Relaxed structures: LiMnO2

In LiMnO2, one Li atom in 8 was replaced by Mg or Cd. All runs used one cell of 32 atoms, in which the atoms and the lattice relaxed.

Mg substituting for Li in LiMnO2 (Fddd), 1 in 8, spin-polarized, relaxed in HSE06:
32
Lattice="2.8332 -2.855 4.5865 -2.825 2.8682 4.5893 -5.6927 -5.7572 -0.0128" pbc="T T T"
O -4.399 -5.809 1.126
Mn -5.631 -4.337 1.139
Li -2.85 -4.312 1.139
O -4.297 -3.032 1.137
Li -2.869 -1.586 1.093
Mn -0.003 -1.433 1.145
O -1.287 0.001 1.164
Li -1.433 -5.739 3.432
Mn -4.262 -2.878 3.433
Mn 1.413 -2.861 3.438
O -5.688 -1.585 3.39
O -2.851 -1.569 3.408
Li -1.416 0.001 3.44
Li -4.245 -5.728 3.512
O -5.673 -4.187 3.458
O -2.836 -4.171 3.477
O -0.005 -4.148 3.482
Mn -1.446 -2.873 3.459
O -0.005 -1.558 3.533
O -4.213 -5.895 5.686
Mn -2.846 -4.305 5.726
O -4.228 -2.723 5.729
Mn -2.893 -1.419 5.728
Mg 0.001 -1.427 5.733
O -1.544 0 5.715
O -4.125 0.053 5.74
Li -5.656 -4.17 5.774
O -1.478 -2.716 5.767
Li -1.446 -2.883 7.941
O 0.007 -1.296 7.933
Mn -4.245 -5.738 7.993
O -5.686 -4.463 7.971

Mg substituting for Li in LiMnO2 (Fddd), 1 in 8, spin-polarized, relaxed in PBEsol (doubtful):
32
Lattice="2.8264 -2.818 4.5534 -2.8227 2.8382 4.5635 -5.6142 -5.6213 -0.0146" pbc="T T T"
Mn -5.578 -4.208 1.125
Li -2.802 -4.218 1.129
Li -2.816 -1.471 1.111
Mn 0.005 -1.407 1.137
O -4.309 -5.632 1.164
O -1.304 0.03 1.191
Li -4.185 -5.609 3.387
Li -1.389 -5.627 3.406
O -2.802 -4.097 3.401
Mn -7.017 -2.785 3.434
Mn -4.214 -2.799 3.411
Mn -1.411 -2.813 3.388
Mn 1.418 -2.816 3.413
O -5.625 -1.5 3.421
O -2.815 -1.513 3.37
Li -4.242 0.012 3.435
Li -1.407 0.012 3.418
O -5.612 -4.084 3.452
O 0.011 -4.098 3.451
O -0.002 -1.507 3.548
O -4.11 -5.652 5.619
O -1.509 -0.006 5.645
O -1.476 -5.649 5.652
Mn -2.8 -4.208 5.688
Li -5.611 -4.126 5.71
O -4.125 -2.766 5.724
Mn -2.849 -1.39 5.696
Mg 0.007 -1.397 5.695
O -4.118 0.035 5.658
O -1.491 -2.763 5.756
O 0.015 -1.287 7.842
O -5.611 -4.317 7.924

Mg substituting for Li in LiMnO2 (Fddd), 1 in 8, spin-polarized, relaxed in r2SCAN:
32
Lattice="2.8416 -2.8569 4.5546 -2.8345 2.8728 4.5598 -5.6928 -5.7461 -0.0138" pbc="T T T"
O -4.388 -5.778 1.141
Mn -5.639 -4.316 1.127
Li -2.848 -4.306 1.13
O -4.309 -3 1.118
Li -2.867 -1.55 1.115
Mn -0.001 -1.432 1.137
O -1.302 0.016 1.167
Li -4.239 -5.722 3.433
Li -1.427 -5.734 3.407
O -2.837 -4.174 3.441
Mn -4.265 -2.869 3.41
Mn -1.445 -2.874 3.427
Mn 1.42 -2.861 3.414
O -5.693 -1.564 3.379
O -2.85 -1.563 3.368
Li -1.418 0.004 3.417
O -5.679 -4.175 3.452
O 0 -4.153 3.461
O -0.005 -1.553 3.512
O -4.21 -5.862 5.639
Mn -2.844 -4.298 5.687
Li -5.663 -4.189 5.705
O -4.221 -2.739 5.702
O -1.478 -2.734 5.735
Mn -2.891 -1.422 5.693
Mg 0.002 -1.425 5.694
O -4.141 0.039 5.679
O -1.534 -0.008 5.666
Mn -4.243 -5.721 7.948
O -5.688 -4.442 7.913
Li -1.449 -2.873 7.942
O 0.01 -1.296 7.876

Mg substituting for Li in LiMnO2 (Fddd), 1 in 8, spin-polarized, relaxed in r2SCAN+rVV10:
32
Lattice="2.8379 -2.8509 4.5113 -2.8312 2.8689 4.5179 -5.6835 -5.7338 -0.0147" pbc="T T T"
O -4.38 -5.766 1.139
Mn -5.631 -4.305 1.116
Li -2.843 -4.296 1.119
O -4.301 -2.99 1.1
Li -2.864 -1.538 1.109
Mn -0.001 -1.429 1.126
O -1.303 0.015 1.162
O -2.845 -1.556 3.331
Li -4.229 -5.709 3.386
Li -1.424 -5.722 3.374
O -5.671 -4.168 3.424
O -2.834 -4.168 3.398
O 0 -4.147 3.43
Mn -4.258 -2.862 3.378
Mn -1.443 -2.869 3.393
Mn 1.418 -2.855 3.382
O -5.683 -1.555 3.357
Li -1.417 0.005 3.385
O -0.005 -1.547 3.476
O -4.205 -5.845 5.584
Mn -2.839 -4.287 5.633
Li -5.652 -4.186 5.646
Mn -2.886 -1.419 5.639
Mg 0.002 -1.42 5.641
O -4.136 0.042 5.616
O -1.53 -0.005 5.608
O -4.216 -2.734 5.655
O -1.473 -2.729 5.683
O -5.679 -4.428 7.837
O 0.01 -1.294 7.805
Mn -4.235 -5.706 7.874
Li -1.449 -2.865 7.88

Cd substituting for Li in LiMnO2 (Fddd), 1 in 8, spin-polarized, relaxed in HSE06:
32
Lattice="2.9168 -2.8505 4.602 -2.9414 2.8716 4.63 -5.8416 -5.7074 0.0025" pbc="T T T"
Mn -5.74 -4.27 1.103
O -1.216 0.014 1.075
O -4.483 -5.731 1.199
Li -2.922 -4.28 1.152
Mn -0.001 -1.426 1.151
Li -4.38 -5.62 3.445
O -5.805 -4.136 3.423
O -2.963 -4.127 3.435
Mn -1.545 -2.835 3.416
Li -1.463 -5.705 3.453
O -0.198 -4.185 3.483
Mn -7.24 -2.853 3.518
Mn 1.457 -2.851 3.452
Mn -4.393 -2.844 3.467
O -5.822 -1.561 3.5
O -2.98 -1.552 3.511
O -0.192 -1.472 3.455
Li -4.405 -0.068 3.489
Li -1.472 0.01 3.466
O -2.751 1.492 3.476
Li -0.049 -4.497 5.477
O -4.145 -5.705 5.665
O -4.302 0.043 5.735
O -1.585 -5.679 5.752
Mn -2.934 -4.269 5.768
O -4.283 -2.86 5.784
Mn -3.045 -1.417 5.831
Cd -0.013 -1.415 5.767
O -1.724 -2.833 5.871
O -1.727 0.005 5.857
Li -5.819 -4.042 6.059
O -5.67 -4.353 8.053

Cd substituting for Li in LiMnO2 (Fddd), 1 in 8, spin-polarized, relaxed in PBEsol:
32
Lattice="2.8807 -2.8639 4.5743 -2.901 2.8968 4.6068 -5.718 -5.697 -0.0074" pbc="T T T"
Li -2.854 -4.277 1.139
Li -2.876 -1.554 1.082
Mn 0.005 -1.428 1.143
O -4.351 -5.657 1.193
Mn -5.621 -4.246 1.154
O -1.235 0.038 1.164
Li -4.227 -5.665 3.39
Li -1.413 -5.709 3.426
O -2.852 -4.125 3.444
Mn 1.446 -2.86 3.43
Mn -4.304 -2.828 3.442
Mn -1.459 -2.848 3.359
O -5.756 -1.532 3.441
O -2.867 -1.543 3.386
O -0.031 -1.539 3.358
Li -1.445 0.02 3.446
O -5.741 -4.114 3.499
O -0.026 -4.126 3.508
Mn -7.149 -2.809 3.526
Li -4.381 0.008 3.495
O -2.859 1.58 3.535
O -4.065 -5.711 5.588
O -1.5 -5.705 5.709
Mn -2.864 -4.26 5.73
Mn -2.987 -1.41 5.731
Cd -0.005 -1.412 5.733
O -4.257 0.001 5.692
O -1.655 0.003 5.728
Li -5.732 -4.102 5.803
O -4.228 -2.815 5.75
O -1.662 -2.809 5.871
O -5.701 -4.395 7.951

Cd substituting for Li in LiMnO2 (Fddd), 1 in 8, spin-polarized, relaxed in r2SCAN:
32
Lattice="2.9258 -2.8646 4.562 -2.9486 2.8836 4.5872 -5.8379 -5.7131 0.0027" pbc="T T T"
Mn -5.744 -4.272 1.096
Li -2.917 -4.287 1.142
Mn 0.002 -1.43 1.141
O -1.229 0.011 1.088
O -4.477 -5.731 1.204
Li -1.454 -5.719 3.423
Li -4.36 -5.647 3.394
O -5.813 -4.14 3.436
O -2.952 -4.139 3.395
Mn 1.465 -2.863 3.422
Mn -4.392 -2.845 3.436
Mn -1.533 -2.846 3.38
O -2.97 -1.55 3.435
O -0.172 -1.476 3.412
Li -1.473 0.012 3.434
O -0.173 -4.191 3.467
Mn -7.25 -2.844 3.492
O -5.831 -1.551 3.477
Li -4.423 -0.043 3.477
O -2.773 1.499 3.457
Li -0.036 -4.47 5.512
O -4.145 -5.713 5.601
O -1.576 -5.699 5.695
Mn -2.929 -4.277 5.717
O -4.281 -2.856 5.739
Cd -0.01 -1.421 5.715
O -4.306 0.041 5.668
O -1.713 -2.841 5.832
Mn -3.04 -1.418 5.776
O -1.716 0.012 5.781
Li -5.822 -4.084 5.922
O -5.685 -4.364 7.967

Cd substituting for Li in LiMnO2 (Fddd), 1 in 8, spin-polarized, relaxed in r2SCAN+rVV10:
32
Lattice="2.9229 -2.8589 4.5201 -2.9405 2.8788 4.5423 -5.8287 -5.7043 -0.0012" pbc="T T T"
Mn -5.735 -4.267 1.087
Li -2.912 -4.28 1.129
Mn 0.002 -1.428 1.13
O -1.23 0.01 1.093
O -4.467 -5.72 1.196
Li -4.336 -5.648 3.349
Mn -1.527 -2.844 3.346
Li -1.451 -5.709 3.389
O -0.165 -4.186 3.436
O -5.804 -4.136 3.421
O -2.944 -4.137 3.358
Mn 1.464 -2.857 3.39
Mn -4.382 -2.841 3.4
O -5.821 -1.544 3.443
O -2.961 -1.545 3.379
O -0.166 -1.473 3.373
Li -1.468 0.012 3.401
O -2.77 1.496 3.429
Mn -7.238 -2.837 3.455
Li -4.429 -0.033 3.452
O -4.139 -5.702 5.549
Li -0.034 -4.449 5.496
O -1.57 -5.692 5.637
O -4.298 0.039 5.605
Mn -2.921 -4.27 5.66
O -4.272 -2.848 5.684
Mn -3.03 -1.414 5.714
Cd -0.007 -1.418 5.661
O -1.706 0.013 5.709
Li -5.809 -4.091 5.825
O -1.703 -2.838 5.772
O -5.677 -4.354 7.885
